Relaxed structures: ZnTe

Films of ZnTe with (10-10) faces were cut to different thicknesses. Each has the bulk's composition, and bare surfaces. The in-plane lattice was held at the bulk's, and all atoms relaxed.

The (10-10) surface of ZnTe (P6422), 6.2 Å film, relaxed in PBEsol (VASP):
10
Lattice="9.5747 0 0 0 4.2659 0 0 0 16.6941" pbc="T T F"
Te 4.717 1.042 6.403
Te 1.666 3.224 6.403
Zn 0.506 1.127 7.293
Zn 5.877 3.139 7.293
Zn 3.192 0 8.347
Te 7.979 0 8.347
Zn 5.877 1.127 9.401
Zn 0.506 3.139 9.401
Te 1.666 1.042 10.291
Te 4.717 3.224 10.291

The (10-10) surface of ZnTe (P6422), 9.9 Å film, relaxed in PBEsol (VASP):
16
Lattice="9.5747 0 0 0 4.2659 0 0 0 20.3881" pbc="T T F"
Te 4.744 1.061 6.326
Te 1.639 3.205 6.326
Zn 0.476 1.1 7.187
Zn 5.907 3.166 7.187
Zn 3.192 0 8.196
Te 7.979 0 8.362
Te 1.621 1.066 10.194
Zn 6.402 1.066 10.194
Te 4.762 3.199 10.194
Zn 9.556 3.199 10.194
Te 7.979 2.133 12.027
Zn 3.192 2.133 12.192
Zn 0.476 1.033 13.201
Zn 5.907 3.232 13.201
Te 4.744 1.072 14.062
Te 1.639 3.194 14.062

The (10-10) surface of ZnTe (P6422), 13.5 Å film, relaxed in PBEsol (VASP):
22
Lattice="9.5747 0 0 0 4.2659 0 0 0 24.0822" pbc="T T F"
Te 4.76 1.065 6.306
Te 1.623 3.201 6.306
Zn 0.482 1.094 7.199
Zn 5.901 3.172 7.199
Zn 3.192 0 8.16
Te 7.979 0 8.391
Te 1.614 1.044 10.162
Zn 6.39 1.082 10.211
Te 4.769 3.222 10.162
Zn 9.568 3.184 10.211
Zn 3.192 2.133 12.041
Te 7.979 2.133 12.041
Te 4.769 1.044 13.921
Zn 9.568 1.082 13.871
Te 1.614 3.222 13.921
Zn 6.39 3.184 13.871
Te 7.979 0 15.691
Zn 3.192 0 15.922
Zn 5.901 1.094 16.883
Zn 0.482 3.172 16.883
Te 1.623 1.065 17.776
Te 4.76 3.201 17.776
